Cd4Au4InSn3 (P-43m)

This crystal was modelled from AgAuSn (F-43m) by replacing Ag by Cd, then replacing 25% of the Sn by In in an ordered pattern.

Method
We optimised the atoms and lattice with plane-wave r2SCAN in VASP, keeping the symmetry. For comparison we relaxed it with PBEsol (VASP), the machine-learned potential PET-OMat-S and MS-PBEl (VASP).

Computing times, on virtual CPUs of a shared Intel Xeon server
Method | k-points | One run
r2SCAN (VASP) | 5×5×5 | 3.6 min on 2 CPUs
PBEsol (VASP) | 5×5×5 | 2.3 min on 1 CPU
MS-PBEl (VASP) | 5×5×5 | 2.9 min on 2 CPUs
PET-OMat-S | n/a | under 1 s on 1 CPU
One run is the wall time to compute the 12-atom cell from scratch, at fixed geometry with those k-points, plus any analysis of its bands, orbitals and charges, which differs between methods.

MS-PBEl is a meta-GGA “made simple”, meant for molecules on metals. The density of states is a broadened average over interpolated bands, and can be 20% or more from the value at the Fermi level itself.

Properties
Property | Method and value
Formation energy (eV/atom) | r2SCAN gives −0.207, PBEsol gives −0.204, PET-OMat-S gives −0.206, MS-PBEl gives −0.254
Volume per atom (Å³) | r2SCAN gives 23.45, PBEsol gives 22.95, PET-OMat-S gives 24.17, MS-PBEl gives 23.20
Bulk modulus (GPa) | PET-OMat-S gives 63
Density of states within 0.4 eV of E_F (states/eV per atom) | r2SCAN gives 0.33, PBEsol gives 0.34, MS-PBEl gives 0.34

It has no band gap in r2SCAN.

Stability
At 0 K, PET-OMat-S finds no imaginary vibration at the zone centre.

Structure
The crystal is cubic (P-43m). Its primitive cell in extended XYZ format, in Å:
12
Lattice="0 0 -6.5526 0 -6.5526 0 -6.5526 0 0" pbc="T T T"
Cd 0 0 0
Cd -3.276 -3.276 0
Cd -3.276 0 -3.276
Cd 0 -3.276 -3.276
In -3.276 -3.276 -3.276
Sn 0 0 -3.276
Sn 0 -3.276 0
Sn -3.276 0 0
Au -1.634 -1.634 -1.634
Au -4.918 -4.918 -1.634
Au -4.918 -1.634 -4.918
Au -1.634 -4.918 -4.918